Tetragonal Mg5Ni4Bi from first principles

This crystal was modelled from Mg5Pd4Bi (P4/mmm) by replacing Pd by Ni.

How was it computed?
We optimised the atoms and lattice with plane-wave PBEsol in VASP, keeping the symmetry. For comparison we relaxed it with the machine-learned potential PET-OMat-S.

Computing times, on virtual CPUs of a shared Intel Xeon server
Method | k-points | One run
PBEsol (VASP) | 11×11×2 | not given
r2SCAN (VASP) | 11×11×2 | not given
PET-OMat-S | n/a | under 1 s on 1 CPU
PBEsol+DMFT (w2dynamics) | 12×12×2 | 11 min on 8 CPUs
One run is the wall time to compute the 10-atom cell from scratch, at fixed geometry with those k-points, plus any analysis of its bands, orbitals and charges, which differs between methods. DMFT's k-points and times are for primitive cells, which can have fewer atoms, and one run covers its bands and all the iterations of its loop.

A machine-learned potential finds that this structure, once disturbed, distorts and gains at least 7 meV per atom. In a related crystal, the refractive index at 589 nm and density of states at E_F still moved on a denser k-mesh. The properties listed below are for a state with no moment on Ni. Optical values are for the mean permittivity over polarisations, from direct transitions, broadened by 0.1 eV or more, and lack excitons, local fields and phonons. They have a k-mesh of their own (16×16×4), which can leave them a few per cent off. Free electrons have Gaussian fillings of 0.2 eV here, and an assumed damping of 0.1 eV. In tests on known metals, the reflectance of orange or red light was typically 5 points off, but up to 30 in coloured ones such as copper and gold. In tests on known crystals, the index and extinction at 193 nm were typically 0.1 off, and at times 0.6. The density of states is a broadened average over interpolated bands, and can be 20% or more from the value at the Fermi level itself.

Where are the atoms?
The crystal is tetragonal (P4/mmm). Its primitive cell in extended XYZ format, in Å:
10
Lattice="0 -2.1721 2.1721 0 2.1721 2.1721 -17.2004 0 0" pbc="T T T"
Mg 0 0 0
Mg -2.943 0 0
Mg -14.257 0 0
Mg -5.908 0 0
Mg -11.292 0 0
Ni -1.46 0 2.172
Ni -15.74 0 2.172
Ni -4.409 0 2.172
Ni -12.791 0 2.172
Bi -8.6 0 2.172

What does the calculation predict?
Property | PBEsol | PET-OMat-S
Formation energy (eV/atom) | −0.092 | −0.108
Volume per atom (Å³) | 16.23 | 16.74
Reflectance at 589 nm (%) | 61.7 | n/a
Refractive index at 589 nm | 1.71 | n/a
Extinction coefficient at 193 nm | 1.69 | n/a
Bulk modulus (GPa) | n/a | 48
Density of states at E_F (states/eV per atom) | 0.53 | n/a

It has no band gap in PBEsol, and the states at the Fermi level are mainly Ni d. The hybrid HSE06 in the program VASP has no result, as it failed a test of convergence. Dynamical mean-field theory (PBEsol+DMFT in w2dynamics; U = 8.5 eV and J = 0.93 eV on Ni d) describes the paramagnet at 600 K. Such results depend on U and J. The paramagnet is a Fermi liquid. It has a mass enhancement of 1.2 and no large unscreened d moment.

What is known of its stability?
At 0 K, PET-OMat-S finds a vibration that is very soft or unstable.